Computed properties of BaSrFe4P4 (Cmmm)

BaSrFe4P4 was modelled from BaFe2P2 (I4/mmm) by replacing 50% of the Ba by Sr in an ordered pattern.

We optimised the atoms and lattice with plane-wave PBEsol in VASP, keeping the symmetry. For comparison we relaxed it with the machine-learned potential PET-OMAD-S.

Computing times, on virtual CPUs of a shared Intel Xeon server
Method | k-points | One run
PBEsol (VASP) | 6×6×6 | 2.5 min on 2 CPUs
PET-OMAD-S | n/a | under 1 s on 1 CPU
One run is the wall time to compute the 10-atom cell from scratch, at fixed geometry with those k-points, plus any analysis of its bands, orbitals and charges, which differs between methods.

The properties listed below are for a state with no moment on Fe. The formation energy's elemental references include orthorhombic P. The density of states is a broadened average over interpolated bands, and can be 20% or more from the value at the Fermi level itself.

{"space_group": "Cmmm (No. 65)", "abc_angstrom": [5.341, 11.654, 5.341], "angles": [90, 90, 90], "sites": [["P", "4j", 0, 0.157, 0.5], ["P", "4i", 0, 0.3432, 0], ["Fe", "8m", 0.25, 0.25, 0.2495], ["Sr", "2a", 0, 0, 0], ["Ba", "2c", 0, 0.5, 0.5]]}

Property | PBEsol | PET-OMAD-S
Formation energy (eV/atom) | −0.911 | n/a
Volume per atom (Å³) | 16.62 | 16.59
Bulk modulus (GPa) | n/a | 91
Density of states within 0.4 eV of E_F (states/eV per atom) | 0.60 | n/a

It has no band gap in PBEsol, and the states at the Fermi level are mainly Fe d.

At 0 K, PET-OMAD-S finds no imaginary vibration in a supercell of 80 atoms. Its PBEsol energy of mixing from BaFe2P2 and SrFe2P2 in the I4/mmm structure is +11 meV/atom.